Magnetic moments of BaFe3Ni6P5 (P63/mmc)

The starting structure is that of BaNi9As5 (P63/mmc), with the Ni on one of its sites replaced by Fe, and As replaced by P.

VASP relaxed the atoms and the lattice in PBE, with PBE PAW potentials (P, Fe_pv, Ni_pv, Ba_sv_GW), a 520 eV cutoff, Gaussian smearing of 0.1 eV and 5×5×3 k-points along the computed cell's own vectors. The spins are collinear and spin–orbit coupling is left out, so no moment has an orbital part. An atom's moment is the part within a sphere round it, so the atoms' moments needn't add up to the cell's.

Computing times, on virtual CPUs of a shared Intel Xeon server
Method | k-points | Work | Runs | Total CPU time
PBE (VASP) | 5×5×3 | 1 cell of 30 atoms, relaxed | 3 | 4.4 h
A total includes any relaxation, mostly from another method's geometry, and further runs for band edges, spin states, other properties or references, whose cells and meshes can differ.

The PBE formation energy is against the pure elements, each relaxed by the same method, and has no fitted corrections. In a test on known compounds, such values lay typically 0.05 eV per atom from measured enthalpies, and over 0.18 in one case of ten. It doesn't show whether the crystal is stable against other compounds.

The crystal is hexagonal (P63/mmc). Its 30-atom cell in JSON:
{"lattice_angstrom": [[6.7318, 0.0, 0.0], [-3.3659, 5.8299, 0.0], [0.0, 0.0, 10.0494]], "species": ["P", "P", "P", "P", "P", "P", "P", "P", "P", "P", "Fe", "Fe", "Fe", "Fe", "Fe", "Fe", "Ni", "Ni", "Ni", "Ni", "Ni", "Ni", "Ni", "Ni", "Ni", "Ni", "Ni", "Ni", "Ba", "Ba"], "fractional": [[0.16, 0.32, 0.75], [0.84, 0.16, 0.25], [0.32, 0.16, 0.25], [0.68, 0.84, 0.75], [0.16, 0.84, 0.75], [0.84, 0.68, 0.25], [0.6667, 0.3333, 0.5732], [0.3333, 0.6667, 0.0732], [0.3333, 0.6667, 0.4268], [0.6667, 0.3333, 0.9268], [0.7968, 0.5936, 0.75], [0.2032, 0.7968, 0.25], [0.5936, 0.7968, 0.25], [0.4064, 0.2032, 0.75], [0.7968, 0.2032, 0.75], [0.2032, 0.4064, 0.25], [0.4578, 0.9156, 0.6145], [0.5422, 0.4578, 0.1145], [0.9156, 0.4578, 0.1145], [0.0844, 0.5422, 0.6145], [0.4578, 0.5422, 0.6145], [0.5422, 0.4578, 0.3855], [0.9156, 0.4578, 0.3855], [0.5422, 0.0844, 0.1145], [0.5422, 0.0844, 0.3855], [0.4578, 0.9156, 0.8855], [0.4578, 0.5422, 0.8855], [0.0844, 0.5422, 0.8855], [0.0, 0.0, 0.5], [0.0, 0.0, 0.0]]}

Spin moments in μB, in the same order of atoms:
PBE: 0.00 0.00 0.00 0.00 0.00 0.00 0.00 0.00 0.00 0.00 0.08 0.08 0.08 0.08 0.08 0.08 0.02 0.02 0.02 0.02 0.02 0.02 0.02 0.02 0.02 0.02 0.02 0.02 0.00 0.00

Net spin moment of the 30-atom cell: PBE gives 0.63 μB
Formation energy: PBE gives −0.626 eV/atom
Volume: PBE gives 13.15 Å³ per atom

In PBE the state given has no atom with a moment of 0.1 μB or more, and no gap or one of under 0.1 eV. Its spins started with sizes of 3 μB on Fe and 1.5 μB on Ni. The crystal was relaxed from a start with parallel spins. No antiparallel start was tried, and one might keep its moments. The relaxation kept the symmetry of the atoms and their starting spins. Any distortions of under 0.02 Å were then averaged out.